Relaxed structures: Sr2IrAuC

In Sr2IrAuC, every Au atom was replaced by Cu, Zn or Ag. Each began in the structure of Sr2IrAuC, and the atoms and the lattice relaxed within its symmetry.

Sr2IrAuC (P4/mmm), relaxed in r2SCAN+SOC (our DFT code):
{"group": "P4/mmm", "cell": {"a": 5.487, "c": 3.829}, "sites": [["Au", "1c", 0.5, 0.5, 0], ["C", "1b", 0, 0, 0.5], ["Ir", "1a", 0, 0, 0], ["Sr", "2e", 0, 0.5, 0.5]]}

Sr2IrAuC (P4/mmm), relaxed in LDA (SIESTA):
{"group": "P4/mmm", "cell": {"a": 5.304, "c": 3.798}, "sites": [["Au", "1c", 0.5, 0.5, 0], ["C", "1b", 0, 0, 0.5], ["Ir", "1a", 0, 0, 0], ["Sr", "2e", 0, 0.5, 0.5]]}

Sr2IrCuC (P4/mmm), relaxed in PBEsol (our DFT code):
{"group": "P4/mmm", "cell": {"a": 5.381, "c": 3.822}, "sites": [["C", "1b", 0, 0, 0.5], ["Cu", "1c", 0.5, 0.5, 0], ["Ir", "1a", 0, 0, 0], ["Sr", "2e", 0, 0.5, 0.5]]}

Sr2IrCuC (P4/mmm), relaxed in r2SCAN+SOC (our DFT code):
{"group": "P4/mmm", "cell": {"a": 5.461, "c": 3.829}, "sites": [["C", "1b", 0, 0, 0.5], ["Cu", "1c", 0.5, 0.5, 0], ["Ir", "1a", 0, 0, 0], ["Sr", "2e", 0, 0.5, 0.5]]}

Sr2IrCuC (P4/mmm), relaxed in LDA (SIESTA):
{"group": "P4/mmm", "cell": {"a": 5.267, "c": 3.799}, "sites": [["C", "1b", 0, 0, 0.5], ["Cu", "1c", 0.5, 0.5, 0], ["Ir", "1a", 0, 0, 0], ["Sr", "2e", 0, 0.5, 0.5]]}

Sr2IrZnC (P4/mmm), unstable to distortion according to a learned potential, relaxed in PBEsol (our DFT code):
{"group": "P4/mmm", "cell": {"a": 5.399, "c": 3.846}, "sites": [["C", "1b", 0, 0, 0.5], ["Ir", "1a", 0, 0, 0], ["Sr", "2e", 0, 0.5, 0.5], ["Zn", "1c", 0.5, 0.5, 0]]}

Sr2IrZnC (P4/mmm), unstable to distortion according to a learned potential, relaxed in r2SCAN+SOC (our DFT code):
{"group": "P4/mmm", "cell": {"a": 5.484, "c": 3.851}, "sites": [["C", "1b", 0, 0, 0.5], ["Ir", "1a", 0, 0, 0], ["Sr", "2e", 0, 0.5, 0.5], ["Zn", "1c", 0.5, 0.5, 0]]}

Sr2IrZnC (P4/mmm), unstable to distortion according to a learned potential, relaxed in LDA (SIESTA):
{"group": "P4/mmm", "cell": {"a": 5.252, "c": 3.82}, "sites": [["C", "1b", 0, 0, 0.5], ["Ir", "1a", 0, 0, 0], ["Sr", "2e", 0, 0.5, 0.5], ["Zn", "1c", 0.5, 0.5, 0]]}

Sr2IrAgC (P4/mmm), relaxed in PBEsol (our DFT code):
{"group": "P4/mmm", "cell": {"a": 5.437, "c": 3.834}, "sites": [["Ag", "1c", 0.5, 0.5, 0], ["C", "1b", 0, 0, 0.5], ["Ir", "1a", 0, 0, 0], ["Sr", "2e", 0, 0.5, 0.5]]}

Sr2IrAgC (P4/mmm), relaxed in r2SCAN+SOC (our DFT code):
{"group": "P4/mmm", "cell": {"a": 5.517, "c": 3.841}, "sites": [["Ag", "1c", 0.5, 0.5, 0], ["C", "1b", 0, 0, 0.5], ["Ir", "1a", 0, 0, 0], ["Sr", "2e", 0, 0.5, 0.5]]}

Sr2IrAgC (P4/mmm), relaxed in LDA (SIESTA):
{"group": "P4/mmm", "cell": {"a": 5.319, "c": 3.807}, "sites": [["Ag", "1c", 0.5, 0.5, 0], ["C", "1b", 0, 0, 0.5], ["Ir", "1a", 0, 0, 0], ["Sr", "2e", 0, 0.5, 0.5]]}

Sr2IrZnC (P4/mmm), held on the lattice of Sr2IrAuC, relaxed in r2SCAN (our DFT code):
{"group": "P4/mmm", "cell": {"a": 5.49, "c": 3.835}, "sites": [["C", "1b", 0, 0, 0.5], ["Ir", "1a", 0, 0, 0], ["Sr", "2e", 0, 0.5, 0.5], ["Zn", "1c", 0.5, 0.5, 0]]}

Sr2IrZnC (P4/mmm), held on the lattice of Sr2IrAuC, relaxed in PBEsol (our DFT code):
{"group": "P4/mmm", "cell": {"a": 5.408, "c": 3.822}, "sites": [["C", "1b", 0, 0, 0.5], ["Ir", "1a", 0, 0, 0], ["Sr", "2e", 0, 0.5, 0.5], ["Zn", "1c", 0.5, 0.5, 0]]}

Sr2IrZnC (P4/mmm), held on the lattice of Sr2IrAuC, relaxed in r2SCAN+SOC (our DFT code):
{"group": "P4/mmm", "cell": {"a": 5.487, "c": 3.829}, "sites": [["C", "1b", 0, 0, 0.5], ["Ir", "1a", 0, 0, 0], ["Sr", "2e", 0, 0.5, 0.5], ["Zn", "1c", 0.5, 0.5, 0]]}

Sr2IrZnC (P4/mmm), held on the lattice of Sr2IrAuC, relaxed in LDA (SIESTA):
{"group": "P4/mmm", "cell": {"a": 5.304, "c": 3.798}, "sites": [["C", "1b", 0, 0, 0.5], ["Ir", "1a", 0, 0, 0], ["Sr", "2e", 0, 0.5, 0.5], ["Zn", "1c", 0.5, 0.5, 0]]}
